Relaxed structures: Cs2BaCd2Te4

In Cs2BaCd2Te4, every Te atom was replaced by S or Se. Each began in the structure of Cs2BaCd2Te4, and the atoms and the lattice relaxed within its symmetry.

Cs2BaCd2Te4 (C2/m), relaxed in HSE06 (VASP):
{"group": "C2/m", "cell": {"a": 18.425, "b": 4.798, "c": 9.26, "beta": 110.24}, "sites": [["Ba", "2a", 0, 0, 0], ["Cd", "4i", 0.1713, 0.5, 0.9735], ["Cs", "4i", 0.1257, 0, 0.5516], ["Te", "4i", 0.0236, 0.5, 0.7524], ["Te", "4i", 0.2079, 0, 0.1688]]}

Cs2BaCd2Te4 (C2/m), relaxed in PBEsol (GPAW):
{"group": "C2/m", "cell": {"a": 18.014, "b": 4.715, "c": 9.037, "beta": 109.95}, "sites": [["Ba", "2a", 0, 0, 0], ["Cd", "4i", 0.17, 0.5, 0.9733], ["Cs", "4i", 0.1275, 0, 0.5524], ["Te", "4i", 0.0222, 0.5, 0.7451], ["Te", "4i", 0.208, 0, 0.1719]]}

Cs2BaCd2Se4 (C2/m), held on the lattice of Cs2BaCd2Te4, relaxed in HSE06 (VASP):
{"group": "C2/m", "cell": {"a": 18.424, "b": 4.799, "c": 9.26, "beta": 110.22}, "sites": [["Ba", "2a", 0, 0, 0], ["Cd", "4i", 0.1733, 0.5, 0.975], ["Cs", "4i", 0.1253, 0, 0.593], ["Se", "4i", 0.031, 0.5, 0.7802], ["Se", "4i", 0.2077, 0, 0.1421]]}

Cs2BaCd2Se4 (C2/m), held on the lattice of Cs2BaCd2Te4, relaxed in PBEsol (GPAW):
{"group": "C2/m", "cell": {"a": 18.015, "b": 4.715, "c": 9.038, "beta": 109.97}, "sites": [["Ba", "2a", 0, 0, 0], ["Cd", "4i", 0.1718, 0.5, 0.9724], ["Cs", "4i", 0.125, 0, 0.5856], ["Se", "4i", 0.0285, 0.5, 0.7708], ["Se", "4i", 0.2066, 0, 0.1441]]}

Cs2BaCd2Se4 (C2/m), held on the lattice of Cs2BaCd2Te4, relaxed in r2SCAN (VASP):
{"group": "C2/m", "cell": {"a": 18.376, "b": 4.804, "c": 9.239, "beta": 110.1}, "sites": [["Ba", "2a", 0, 0, 0], ["Cd", "4i", 0.1725, 0.5, 0.9726], ["Cs", "4i", 0.1249, 0, 0.5861], ["Se", "4i", 0.0298, 0.5, 0.7764], ["Se", "4i", 0.2068, 0, 0.1413]]}
